Relaxed structures: V7Ni6

In V7Ni6, one V atom in 28 (6-fold site) was replaced by Fe, Nb or Hf. All runs used one cell of 52 atoms, in which the atoms and the lattice relaxed.

V7Ni6 (R-3m), relaxed in r2SCAN:
{"group": "R-3m", "cell": {"a": 4.647, "c": 24.823}, "sites": [["Ni", "18h", 0.0048, 0.5024, 0.4113], ["V", "3a", 0, 0, 0], ["V", "6c", 0, 0, 0.1639], ["V", "6c", 0, 0, 0.3494], ["V", "6c", 0, 0, 0.4544]]}

V7Ni6 (R-3m), relaxed in PBEsol:
{"group": "R-3m", "cell": {"a": 4.628, "c": 24.699}, "sites": [["Ni", "18h", 0.0045, 0.5022, 0.4114], ["V", "3a", 0, 0, 0], ["V", "6c", 0, 0, 0.1641], ["V", "6c", 0, 0, 0.3496], ["V", "6c", 0, 0, 0.4547]]}

V7Ni6 (R-3m), relaxed in r2SCAN+rVV10:
{"group": "R-3m", "cell": {"a": 4.634, "c": 24.757}, "sites": [["Ni", "18h", 0.0049, 0.5024, 0.4113], ["V", "3a", 0, 0, 0], ["V", "6c", 0, 0, 0.1639], ["V", "6c", 0, 0, 0.3494], ["V", "6c", 0, 0, 0.4544]]}

V7Ni6 (R-3m), relaxed in HSE06:
{"group": "R-3m", "cell": {"a": 4.639, "c": 24.615}, "sites": [["Ni", "18h", 0.0052, 0.5026, 0.4109], ["V", "3a", 0, 0, 0], ["V", "6c", 0, 0, 0.1634], ["V", "6c", 0, 0, 0.35], ["V", "6c", 0, 0, 0.4543]]}

V7Ni6 (R-3m), relaxed in HSE12s:
{"group": "R-3m", "cell": {"a": 4.612, "c": 24.724}, "sites": [["Ni", "18h", 0.0053, 0.5027, 0.4108], ["V", "3a", 0, 0, 0], ["V", "6c", 0, 0, 0.1631], ["V", "6c", 0, 0, 0.3498], ["V", "6c", 0, 0, 0.4548]]}

Fe substituting for V (6-fold site) in V7Ni6 (R-3m), 1 in 28, relaxed in r2SCAN:
{"group": "R-3m", "cell": {"a": 9.268, "c": 24.827}, "sites": [["Fe", "3a", 0, 0, 0], ["Ni", "18h", 0.0821, 0.1642, 0.2557], ["Ni", "18h", 0.0836, 0.1671, 0.0785], ["Ni", "36i", 0.0024, 0.2512, 0.589], ["V", "6c", 0, 0, 0.1639], ["V", "6c", 0, 0, 0.349], ["V", "6c", 0, 0, 0.4541], ["V", "9e", 0, 0.5, 0], ["V", "18h", 0.0003, 0.5001, 0.164], ["V", "18h", 0.001, 0.5005, 0.4545], ["V", "18h", 0.0106, 0.5053, 0.6506]]}

Fe substituting for V (6-fold site) in V7Ni6 (R-3m), 1 in 28, relaxed in PBEsol:
{"group": "R-3m", "cell": {"a": 9.233, "c": 24.694}, "sites": [["Fe", "3a", 0, 0, 0], ["Ni", "18h", 0.0822, 0.1644, 0.2555], ["Ni", "18h", 0.0836, 0.1672, 0.0784], ["Ni", "36i", 0.0022, 0.2511, 0.5888], ["V", "6c", 0, 0, 0.1641], ["V", "6c", 0, 0, 0.3491], ["V", "6c", 0, 0, 0.4545], ["V", "9e", 0, 0.5, 0], ["V", "18h", 0, 0.5, 0.8358], ["V", "18h", 0.0009, 0.5004, 0.4547], ["V", "18h", 0.0097, 0.5048, 0.6505]]}

Fe substituting for V (6-fold site) in V7Ni6 (R-3m), 1 in 28, relaxed in r2SCAN+rVV10:
{"group": "R-3m", "cell": {"a": 9.244, "c": 24.756}, "sites": [["Fe", "3a", 0, 0, 0], ["Ni", "18h", 0.0821, 0.1642, 0.2557], ["Ni", "18h", 0.0836, 0.1671, 0.0785], ["Ni", "36i", 0.0024, 0.2513, 0.589], ["V", "6c", 0, 0, 0.164], ["V", "6c", 0, 0, 0.349], ["V", "6c", 0, 0, 0.4541], ["V", "9e", 0, 0.5, 0], ["V", "18h", 0.0003, 0.5002, 0.1641], ["V", "18h", 0.001, 0.5005, 0.4545], ["V", "18h", 0.0102, 0.5051, 0.6506]]}

Fe substituting for V (6-fold site) in V7Ni6 (R-3m), 1 in 28, relaxed in HSE06:
{"group": "R-3m", "cell": {"a": 9.253, "c": 24.639}, "sites": [["Fe", "3a", 0, 0, 0], ["Ni", "18h", 0.0821, 0.1642, 0.2566], ["Ni", "18h", 0.0835, 0.167, 0.0806], ["Ni", "36i", 0.0023, 0.2513, 0.5897], ["V", "6c", 0, 0, 0.1636], ["V", "6c", 0, 0, 0.3495], ["V", "6c", 0, 0, 0.453], ["V", "9e", 0, 0.5, 0], ["V", "18h", 0.0038, 0.5019, 0.1636], ["V", "18h", 0.0046, 0.5023, 0.4556], ["V", "18h", 0.0202, 0.5101, 0.6503]]}

Fe substituting for V (6-fold site) in V7Ni6 (R-3m), 1 in 28, relaxed in HSE12s:
{"group": "R-3m", "cell": {"a": 9.214, "c": 24.723}, "sites": [["Fe", "3a", 0, 0, 0], ["Ni", "18h", 0.0822, 0.1644, 0.2574], ["Ni", "18h", 0.0837, 0.1674, 0.0813], ["Ni", "36i", 0.0024, 0.2508, 0.5898], ["V", "6c", 0, 0, 0.1642], ["V", "6c", 0, 0, 0.3507], ["V", "6c", 0, 0, 0.4537], ["V", "9e", 0, 0.5, 0], ["V", "18h", 0.0031, 0.5016, 0.1636], ["V", "18h", 0.0053, 0.5027, 0.4551], ["V", "18h", 0.0191, 0.5095, 0.6503]]}

Nb substituting for V (6-fold site) in V7Ni6 (R-3m), 1 in 28, relaxed in r2SCAN:
{"group": "R-3m", "cell": {"a": 9.311, "c": 24.957}, "sites": [["Nb", "3a", 0, 0, 0], ["Ni", "18h", 0.0823, 0.1645, 0.2552], ["Ni", "18h", 0.0854, 0.1708, 0.081], ["Ni", "36i", 0.0022, 0.2509, 0.5888], ["V", "6c", 0, 0, 0.1651], ["V", "6c", 0, 0, 0.3494], ["V", "6c", 0, 0, 0.4544], ["V", "9e", 0, 0.5, 0], ["V", "18h", 0.0008, 0.5004, 0.4546], ["V", "18h", 0.002, 0.501, 0.1633], ["V", "18h", 0.0068, 0.5034, 0.3495]]}

Nb substituting for V (6-fold site) in V7Ni6 (R-3m), 1 in 28, relaxed in PBEsol:
{"group": "R-3m", "cell": {"a": 9.273, "c": 24.832}, "sites": [["Nb", "3a", 0, 0, 0], ["Ni", "18h", 0.0823, 0.1647, 0.255], ["Ni", "18h", 0.0853, 0.1705, 0.0812], ["Ni", "36i", 0.0021, 0.2508, 0.5887], ["V", "6c", 0, 0, 0.1653], ["V", "6c", 0, 0, 0.3496], ["V", "6c", 0, 0, 0.4547], ["V", "9e", 0, 0.5, 0], ["V", "18h", 0.0008, 0.5004, 0.4549], ["V", "18h", 0.0021, 0.5011, 0.1635], ["V", "18h", 0.0066, 0.5033, 0.3498]]}

Nb substituting for V (6-fold site) in V7Ni6 (R-3m), 1 in 28, relaxed in r2SCAN+rVV10:
{"group": "R-3m", "cell": {"a": 9.286, "c": 24.889}, "sites": [["Nb", "3a", 0, 0, 0], ["Ni", "18h", 0.0823, 0.1645, 0.2552], ["Ni", "18h", 0.0854, 0.1708, 0.081], ["Ni", "36i", 0.0022, 0.2509, 0.5888], ["V", "6c", 0, 0, 0.1651], ["V", "6c", 0, 0, 0.3494], ["V", "6c", 0, 0, 0.4544], ["V", "9e", 0, 0.5, 0], ["V", "18h", 0.0008, 0.5004, 0.4546], ["V", "18h", 0.002, 0.501, 0.1633], ["V", "18h", 0.0066, 0.5033, 0.3495]]}

Nb substituting for V (6-fold site) in V7Ni6 (R-3m), 1 in 28, relaxed in HSE06:
{"group": "R-3m", "cell": {"a": 9.292, "c": 24.767}, "sites": [["Nb", "3a", 0, 0, 0], ["Ni", "18h", 0.0824, 0.1648, 0.255], ["Ni", "18h", 0.0855, 0.171, 0.0805], ["Ni", "36i", 0.0023, 0.2509, 0.5891], ["V", "6c", 0, 0, 0.1646], ["V", "6c", 0, 0, 0.3496], ["V", "6c", 0, 0, 0.4545], ["V", "9e", 0, 0.5, 0], ["V", "18h", 0.0007, 0.5003, 0.4547], ["V", "18h", 0.002, 0.501, 0.1628], ["V", "18h", 0.0088, 0.5044, 0.3498]]}

Nb substituting for V (6-fold site) in V7Ni6 (R-3m), 1 in 28, relaxed in HSE12s:
{"group": "R-3m", "cell": {"a": 9.237, "c": 24.961}, "sites": [["Nb", "3a", 0, 0, 0], ["Ni", "18h", 0.0824, 0.1648, 0.2531], ["Ni", "18h", 0.0851, 0.1702, 0.0793], ["Ni", "36i", 0.0021, 0.2506, 0.5885], ["V", "6c", 0, 0, 0.1641], ["V", "6c", 0, 0, 0.3479], ["V", "6c", 0, 0, 0.4555], ["V", "9e", 0, 0.5, 0], ["V", "18h", 0.0006, 0.5003, 0.8374], ["V", "18h", 0.0024, 0.5012, 0.5448], ["V", "18h", 0.0227, 0.5113, 0.3484]]}

Hf substituting for V (6-fold site) in V7Ni6 (R-3m), 1 in 28, relaxed in r2SCAN:
{"group": "R-3m", "cell": {"a": 9.329, "c": 24.956}, "sites": [["Hf", "3a", 0, 0, 0], ["Ni", "18h", 0.0823, 0.1646, 0.2548], ["Ni", "18h", 0.086, 0.1721, 0.0817], ["Ni", "36i", 0.0023, 0.2509, 0.5889], ["V", "6c", 0, 0, 0.1655], ["V", "6c", 0, 0, 0.3494], ["V", "6c", 0, 0, 0.4545], ["V", "9e", 0, 0.5, 0], ["V", "18h", 0.0004, 0.5002, 0.4548], ["V", "18h", 0.0022, 0.5011, 0.1634], ["V", "18h", 0.0127, 0.5063, 0.3497]]}

Hf substituting for V (6-fold site) in V7Ni6 (R-3m), 1 in 28, relaxed in PBEsol:
{"group": "R-3m", "cell": {"a": 9.292, "c": 24.831}, "sites": [["Hf", "3a", 0, 0, 0], ["Ni", "18h", 0.0824, 0.1648, 0.2547], ["Ni", "18h", 0.0858, 0.1716, 0.082], ["Ni", "36i", 0.0021, 0.2509, 0.5887], ["V", "6c", 0, 0, 0.1658], ["V", "6c", 0, 0, 0.3496], ["V", "6c", 0, 0, 0.4547], ["V", "9e", 0, 0.5, 0], ["V", "18h", 0.0004, 0.5002, 0.4551], ["V", "18h", 0.0024, 0.5012, 0.1637], ["V", "18h", 0.0129, 0.5064, 0.35]]}

Hf substituting for V (6-fold site) in V7Ni6 (R-3m), 1 in 28, relaxed in r2SCAN+rVV10:
{"group": "R-3m", "cell": {"a": 9.304, "c": 24.887}, "sites": [["Hf", "3a", 0, 0, 0], ["Ni", "18h", 0.0823, 0.1646, 0.2549], ["Ni", "18h", 0.086, 0.172, 0.0817], ["Ni", "36i", 0.0023, 0.2509, 0.5889], ["V", "6c", 0, 0, 0.1656], ["V", "6c", 0, 0, 0.3494], ["V", "6c", 0, 0, 0.4544], ["V", "9e", 0, 0.5, 0], ["V", "18h", 0.0004, 0.5002, 0.4548], ["V", "18h", 0.0022, 0.5011, 0.1635], ["V", "18h", 0.0123, 0.5061, 0.3497]]}

Hf substituting for V (6-fold site) in V7Ni6 (R-3m), 1 in 28, relaxed in HSE06:
{"group": "R-3m", "cell": {"a": 9.309, "c": 24.8}, "sites": [["Hf", "3a", 0, 0, 0], ["Ni", "18h", 0.0825, 0.165, 0.2542], ["Ni", "18h", 0.0864, 0.1729, 0.0813], ["Ni", "36i", 0.0023, 0.2509, 0.5891], ["V", "6c", 0, 0, 0.1652], ["V", "6c", 0, 0, 0.3492], ["V", "6c", 0, 0, 0.4545], ["V", "9e", 0, 0.5, 0], ["V", "18h", 0.0004, 0.5002, 0.5451], ["V", "18h", 0.002, 0.501, 0.1629], ["V", "18h", 0.0169, 0.5084, 0.3495]]}

Hf substituting for V (6-fold site) in V7Ni6 (R-3m), 1 in 28, relaxed in HSE12s:
{"group": "R-3m", "cell": {"a": 9.263, "c": 25.036}, "sites": [["Hf", "3a", 0, 0, 0], ["Ni", "18h", 0.0824, 0.1648, 0.252], ["Ni", "18h", 0.0855, 0.171, 0.0812], ["Ni", "36i", 0.0022, 0.2513, 0.5885], ["V", "6c", 0, 0, 0.1653], ["V", "6c", 0, 0, 0.3466], ["V", "6c", 0, 0, 0.4556], ["V", "9e", 0, 0.5, 0], ["V", "18h", 0.0016, 0.5008, 0.1625], ["V", "18h", 0.0032, 0.5016, 0.5441], ["V", "18h", 0.0353, 0.5176, 0.3474]]}
